Relaxed structures: MnSiO4

One point defect at a time was put into MnSiO4: O vacancy (next to 1 Mn and 2 Si); Mn vacancy; Si vacancy. The perfect cell has 36 atoms. Its lattice was held, and the atoms relaxed.

A neutral O vacancy (next to 1 Mn and 2 Si) in MnSiO4 (Cmmm), 36-atom cell, spin-polarized, relaxed in PBE (Quantum ESPRESSO):
{"group": "Imm2", "cell": {"a": 6.187, "b": 16.526, "c": 6.167}, "sites": [["Mn", "2a", 0, 0, 0.9969], ["Mn", "2b", 0, 0.5, 0.9801], ["Mn", "4d", 0, 0.1667, 0.9973], ["Mn", "4d", 0, 0.3329, 0.0095], ["O", "2a", 0, 0, 0.3125], ["O", "2a", 0, 0, 0.6829], ["O", "2b", 0, 0.5, 0.6269], ["O", "4d", 0, 0.165, 0.3145], ["O", "4d", 0, 0.1653, 0.6849], ["O", "4d", 0, 0.329, 0.6962], ["O", "4d", 0, 0.3313, 0.3219], ["O", "8e", 0.2039, 0.4173, 0.004], ["O", "8e", 0.2056, 0.25, 0.0044], ["O", "8e", 0.2124, 0.0833, 0.9905], ["Si", "4d", 0, 0.0824, 0.4994], ["Si", "4d", 0, 0.246, 0.5019], ["Si", "4d", 0, 0.4056, 0.5196]]}

A neutral Mn vacancy in MnSiO4 (Cmmm), 36-atom cell, spin-polarized, relaxed in PBE (Quantum ESPRESSO):
{"group": "Immm", "cell": {"a": 6.167, "b": 6.187, "c": 16.526}, "sites": [["Mn", "2c", 0, 0, 0.5], ["Mn", "4i", 0, 0, 0.1565], ["Mn", "4i", 0, 0, 0.3312], ["O", "4e", 0.1816, 0.5, 0.5], ["O", "4f", 0.1835, 0.5, 0], ["O", "8l", 0, 0.2005, 0.2473], ["O", "8l", 0, 0.2013, 0.4165], ["O", "8l", 0, 0.2114, 0.0905], ["O", "8m", 0.1843, 0.5, 0.335], ["O", "8m", 0.1871, 0.5, 0.1683], ["Si", "4j", 0, 0.5, 0.0845], ["Si", "4j", 0, 0.5, 0.2513], ["Si", "4j", 0, 0.5, 0.4195]]}

A neutral Si vacancy in MnSiO4 (Cmmm), 36-atom cell, spin-polarized, relaxed in PBE (Quantum ESPRESSO):
{"group": "Immm", "cell": {"a": 6.167, "b": 6.187, "c": 16.526}, "sites": [["Mn", "4i", 0, 0, 0.0794], ["Mn", "4i", 0, 0, 0.248], ["Mn", "4i", 0, 0, 0.4145], ["O", "4g", 0, 0.1947, 0], ["O", "4h", 0, 0.2017, 0.5], ["O", "8l", 0, 0.2076, 0.1658], ["O", "8l", 0, 0.2078, 0.3308], ["O", "8m", 0.1846, 0.5, 0.4174], ["O", "8m", 0.1864, 0.5, 0.2519], ["O", "8m", 0.2097, 0.5, 0.0942], ["Si", "2b", 0, 0.5, 0.5], ["Si", "4j", 0, 0.5, 0.1661], ["Si", "4j", 0, 0.5, 0.3335]]}
